Relaxed structures: LaNi2Si

In LaNi2Si, every Ni atom was replaced by Co, Cu, Pd or Pt. Each began in the structure of LaNi2Si, and the atoms and the lattice relaxed within its symmetry.

LaPt2Si (R-3m), held on the lattice of LaNi2Si, relaxed in PBEsol (Quantum ESPRESSO):
{"group": "R-3m", "cell": {"a": 3.972, "c": 14.867}, "sites": [["La", "3a", 0, 0, 0], ["Pt", "6c", 0, 0, 0.215], ["Si", "3b", 0, 0, 0.5]]}
